Relaxed structures: CoIn2

In CoIn2, every Co atom was replaced by Ni or Rh. Each began in the structure of CoIn2, and the atoms and the lattice relaxed within its symmetry.

CoIn2 (P4/mmm), relaxed in MS1 (VASP):
{"group": "P4/mmm", "cell": {"a": 4.449, "c": 2.886}, "sites": [["Co", "1a", 0, 0, 0], ["In", "2e", 0, 0.5, 0.5]]}

NiIn2 (P4/mmm), unstable to distortion according to a learned potential, relaxed in PBEsol (VASP):
{"group": "P4/mmm", "cell": {"a": 4.417, "c": 2.951}, "sites": [["In", "2e", 0, 0.5, 0.5], ["Ni", "1a", 0, 0, 0]]}

NiIn2 (P4/mmm), unstable to distortion according to a learned potential, relaxed in MS1 (VASP):
{"group": "P4/mmm", "cell": {"a": 4.424, "c": 2.963}, "sites": [["In", "2e", 0, 0.5, 0.5], ["Ni", "1a", 0, 0, 0]]}

RhIn2 (P4/mmm), relaxed in MS1 (VASP):
{"group": "P4/mmm", "cell": {"a": 4.589, "c": 2.99}, "sites": [["In", "2e", 0, 0.5, 0.5], ["Rh", "1a", 0, 0, 0]]}

RhIn2 (P4/mmm), held on the lattice of CoIn2, relaxed in r2SCAN (VASP):
{"group": "P4/mmm", "cell": {"a": 4.454, "c": 2.907}, "sites": [["In", "2e", 0, 0.5, 0.5], ["Rh", "1a", 0, 0, 0]]}

RhIn2 (P4/mmm), held on the lattice of CoIn2, relaxed in PBEsol (VASP):
{"group": "P4/mmm", "cell": {"a": 4.418, "c": 2.893}, "sites": [["In", "2e", 0, 0.5, 0.5], ["Rh", "1a", 0, 0, 0]]}

RhIn2 (P4/mmm), held on the lattice of CoIn2, relaxed in MS1 (VASP):
{"group": "P4/mmm", "cell": {"a": 4.449, "c": 2.886}, "sites": [["In", "2e", 0, 0.5, 0.5], ["Rh", "1a", 0, 0, 0]]}
